Crystal record: Cd3Ga2GeO8 (Cm)

The starting structure is that of InGaZnO4 (R3m), with In replaced by equal parts of Cd and Ge and Zn replaced by Cd in one ordered arrangement.

VASP relaxed the cell in PBE, with PBE PAW potentials (O, Ga_d, Ge_d, Cd), a 520 eV cutoff, Gaussian smearing of 0.02 eV. That geometry also served for the hybrid PBE0@PBE (GPAW) and mBJ (VASP). A copy was also relaxed with the machine-learned potential SevenNet-0.

Computing times, on virtual CPUs of a shared server
Method | k-points | One run
PBE (VASP) | 7×4×7 | not given
mBJ (VASP) | 7×4×7 | not given
PBE0@PBE (GPAW) | 4×2×4 | 10 min on 8 CPUs
SevenNet-0 | n/a | under 1 s on 1 CPU
One run is the wall time to compute the 14-atom cell from scratch, at fixed geometry with those k-points, plus any analysis of its bands, orbitals and charges, which differs between methods.

The crystal is monoclinic (Cm). Its primitive cell in extended XYZ format, in Å:
14
Lattice="0 3.2915 0 -0.7546 0 5.9161 9.1624 -1.6457 -0.1233" pbc="T T T"
O 8.217 0 0.457
O 0.922 0 1.707
O 3.255 0 0.326
O 4.841 0 2.518
O 7.898 1.646 4.012
O 0.544 1.646 5.295
O 2.556 1.646 3.265
O 4.489 1.646 5.379
Ga 2.888 0 2.228
Ga 2.555 1.646 5.258
Ge -0.56 0 5.894
Cd 6.018 0 0.671
Cd 5.76 1.646 3.652
Cd -0.068 1.646 2.968

Ga has 5 O at 1.92 to 2.03 Å; Ge has 6 O at 1.88 to 2.09 Å.

Property | Method and value
Band gap (eV) | PBE gives 0.35, PBE0@PBE gives 2.42, mBJ gives 2.11
Formation energy (eV/atom) | PBE gives −1.373, SevenNet-0 gives −1.418
Volume per atom (Å³) | PBE gives 12.72, SevenNet-0 gives 12.72
Harmonic-mean electron mass (m_e) | PBE gives 0.128

In PBE the gap is nearly direct; the valence edge is mainly O p.

At 0 K, SevenNet-0 finds it unstable, with imaginary vibration at the zone centre (down to 65i cm⁻¹).